Relaxed structures: MnNiO3

A uniaxial stress strained MnNiO3 along [1-100]. Positive strain is tensile. The atoms and the rest of the lattice relaxed, so that the only stress is the imposed one.

MnNiO3 (R-3), spin-polarized, not the ground state, relaxed in PBE (VASP):
{"group": "R-3", "cell": {"a": 4.959, "c": 13.664}, "sites": [["Mn", "6c", 0, 0, 0.1573], ["Ni", "6c", 0, 0, 0.3521], ["O", "18f", 0.0147, 0.3158, 0.7544]]}

MnNiO3 (R-3), +1.5% uniaxial strain along [1-100], spin-polarized, not the ground state, relaxed in PBE (VASP):
{"group": "P-1", "cell": {"a": 4.937, "b": 5.01, "c": 5.36, "alpha": 62.46, "beta": 62.6, "gamma": 60.48}, "sites": [["Mn", "2i", 0.1564, 0.1585, 0.5284], ["Ni", "2i", 0.3523, 0.3515, 0.9426], ["O", "2i", 0.0566, 0.7694, 0.737], ["O", "2i", 0.2307, 0.5602, 0.2642], ["O", "2i", 0.4404, 0.0534, 0.7376]]}

MnNiO3 (R-3), +3% uniaxial strain along [1-100], spin-polarized, not the ground state, relaxed in PBE (VASP):
{"group": "P-1", "cell": {"a": 4.915, "b": 5.06, "c": 5.342, "alpha": 62.35, "beta": 62.65, "gamma": 60.95}, "sites": [["Mn", "2i", 0.1555, 0.1596, 0.5288], ["Ni", "2i", 0.3525, 0.3509, 0.9415], ["O", "2i", 0.0574, 0.7697, 0.7374], ["O", "2i", 0.2307, 0.5591, 0.2652], ["O", "2i", 0.4421, 0.0514, 0.7384]]}

MnNiO3 (R-3), +4.5% uniaxial strain along [1-100], spin-polarized, not the ground state, relaxed in PBE (VASP):
{"group": "P-1", "cell": {"a": 4.893, "b": 5.111, "c": 5.325, "alpha": 62.22, "beta": 62.69, "gamma": 61.41}, "sites": [["Mn", "2i", 0.1546, 0.1606, 0.5292], ["Ni", "2i", 0.3526, 0.3503, 0.9405], ["O", "2i", 0.0581, 0.7699, 0.7379], ["O", "2i", 0.2308, 0.5579, 0.2662], ["O", "2i", 0.4436, 0.0493, 0.7393]]}

MnNiO3 (R-3), +4.5% uniaxial strain along [1-100], other dimensions held, spin-polarized, not the ground state, relaxed in PBE (VASP):
{"group": "P-1", "cell": {"a": 4.959, "b": 5.128, "c": 5.397, "alpha": 62.3, "beta": 62.65, "gamma": 61.08}, "sites": [["Mn", "2i", 0.1558, 0.1602, 0.5278], ["Ni", "2i", 0.353, 0.3508, 0.9407], ["O", "2i", 0.0558, 0.7708, 0.7362], ["O", "2i", 0.23, 0.5573, 0.267], ["O", "2i", 0.4437, 0.0496, 0.7371]]}
